Relaxed structures: CdO

In CdO, a fraction x of the Cd atoms was replaced by Ba. Every composition used one cell of 8 atoms with 4 of these sites, and the atoms and the lattice relaxed.

CdO (Fm-3m), relaxed in PBE+D3 (CP2K):
{"group": "Fm-3m", "cell": {"a": 4.768}, "sites": [["Cd", "4a", 0, 0, 0], ["O", "4b", 0, 0, 0.5]]}

BaCd3O4 (Pm-3m), unstable to distortion according to a learned potential, relaxed in PBEsol (VASP):
{"group": "Pm-3m", "cell": {"a": 4.939}, "sites": [["Ba", "1a", 0, 0, 0], ["Cd", "3c", 0, 0.5, 0.5], ["O", "1b", 0.5, 0.5, 0.5], ["O", "3d", 0, 0, 0.5]]}

BaCd3O4 (Pm-3m), unstable to distortion according to a learned potential, relaxed in LDA (Quantum ESPRESSO):
{"group": "Pm-3m", "cell": {"a": 4.898}, "sites": [["Ba", "1a", 0, 0, 0], ["Cd", "3c", 0, 0.5, 0.5], ["O", "1b", 0.5, 0.5, 0.5], ["O", "3d", 0, 0, 0.5]]}

BaCd3O4 (Pm-3m), unstable to distortion according to a learned potential, relaxed in PBE+D3 (CP2K):
{"group": "Pm-3m", "cell": {"a": 5.04}, "sites": [["Ba", "1a", 0, 0, 0], ["Cd", "3c", 0, 0.5, 0.5], ["O", "1b", 0.5, 0.5, 0.5], ["O", "3d", 0, 0, 0.5]]}

BaCdO2 (P4/mmm), relaxed in PBEsol (VASP):
{"group": "P4/mmm", "cell": {"a": 3.655, "c": 5.118}, "sites": [["Ba", "1a", 0, 0, 0], ["Cd", "1d", 0.5, 0.5, 0.5], ["O", "1b", 0, 0, 0.5], ["O", "1c", 0.5, 0.5, 0]]}

BaCdO2 (P4/mmm), relaxed in LDA (Quantum ESPRESSO):
{"group": "P4/mmm", "cell": {"a": 3.629, "c": 5.088}, "sites": [["Ba", "1a", 0, 0, 0], ["Cd", "1d", 0.5, 0.5, 0.5], ["O", "1b", 0, 0, 0.5], ["O", "1c", 0.5, 0.5, 0]]}

BaCdO2 (P4/mmm), relaxed in PBE+D3 (CP2K):
{"group": "P4/mmm", "cell": {"a": 3.736, "c": 5.24}, "sites": [["Ba", "1a", 0, 0, 0], ["Cd", "1d", 0.5, 0.5, 0.5], ["O", "1b", 0, 0, 0.5], ["O", "1c", 0.5, 0.5, 0]]}

Ba3CdO4 (Pm-3m), unstable to distortion according to a learned potential, relaxed in PBEsol (VASP):
{"group": "Pm-3m", "cell": {"a": 5.336}, "sites": [["Ba", "3d", 0, 0, 0.5], ["Cd", "1b", 0.5, 0.5, 0.5], ["O", "1a", 0, 0, 0], ["O", "3c", 0, 0.5, 0.5]]}

Ba3CdO4 (Pm-3m), unstable to distortion according to a learned potential, relaxed in LDA (Quantum ESPRESSO):
{"group": "Pm-3m", "cell": {"a": 5.304}, "sites": [["Ba", "3d", 0, 0, 0.5], ["Cd", "1b", 0.5, 0.5, 0.5], ["O", "1a", 0, 0, 0], ["O", "3c", 0, 0.5, 0.5]]}

Ba3CdO4 (Pm-3m), unstable to distortion according to a learned potential, relaxed in PBE+D3 (CP2K):
{"group": "Pm-3m", "cell": {"a": 5.459}, "sites": [["Ba", "3d", 0, 0, 0.5], ["Cd", "1b", 0.5, 0.5, 0.5], ["O", "1a", 0, 0, 0], ["O", "3c", 0, 0.5, 0.5]]}

BaO (Fm-3m), relaxed in PBE+D3 (CP2K):
{"group": "Fm-3m", "cell": {"a": 5.605}, "sites": [["Ba", "4a", 0, 0, 0], ["O", "4b", 0, 0, 0.5]]}
